Tetragonal Nb2NiRh3Al6 from first principles

This crystal was built from NbNi2Al3 (P4/mmm) by replacing 75% of the Ni by Rh in an ordered pattern.

We optimised the atoms and lattice with plane-wave r2SCAN, keeping the symmetry. For comparison we relaxed it with PBEsol and the machine-learned potential PET-OMat-S.

Computing times, on virtual CPUs of a shared AMD EPYC server
Method | k-points | One run
r2SCAN | 8×8×8 | 1.8 min on 1 CPU
PBEsol | 8×8×8 | 92 s on 1 CPU
PET-OMat-S | n/a | under 1 s on 1 CPU
One run is the wall time to compute the 12-atom cell from scratch, at fixed geometry with those k-points, plus any analysis of its bands, orbitals and charges, which differs between methods.

The properties listed below are for a state with no moment on Ni. The density of states is a broadened average over interpolated bands, and can be 20% or more from the value at the Fermi level itself.

The crystal is tetragonal (I4mm). Its primitive cell in POSCAR format:
Nb2NiRh3Al6
1.0
-2.9306 2.9306 0
-2.9306 -2.9306 0
2.9306 0 9.8791
Al Rh Ni Nb
6 3 1 2
Direct
0.2516 0.7516 0.5032
0.7516 0.2516 0.5032
0.0987 0.5987 0.1973
0.5987 0.0987 0.1973
0.3995 0.8995 0.799
0.8995 0.3995 0.799
0.1746 0.1746 0.3492
0.6748 0.6748 0.3496
0.3263 0.3263 0.6525
0.826 0.826 0.652
0.0007 0.0007 0.0014
0.4981 0.4981 0.9962

Formation energy (eV/atom): r2SCAN gives −0.802, PBEsol gives −0.739, PET-OMat-S gives −0.736
Volume per atom (Å³): r2SCAN gives 14.14, PBEsol gives 14.01, PET-OMat-S gives 14.43
Bulk modulus (GPa): PBEsol gives 181, PET-OMat-S gives 164
Density of states within 0.4 eV of E_F (states/eV per atom): r2SCAN gives 0.41, PBEsol gives 0.43
Shear modulus (GPa): PBEsol gives 87, PET-OMat-S gives 76
Debye temperature from elasticity (K): PBEsol gives 484, PET-OMat-S gives 455

It has no band gap in r2SCAN, and the states at the Fermi level are mainly Nb d, Rh d and Al p.

At 0 K, r2SCAN finds no imaginary vibration at the zone centre. Its r2SCAN energy of mixing from NbNi2Al3 and NbRh2Al3 in the P4/mmm structure is +15 meV/atom.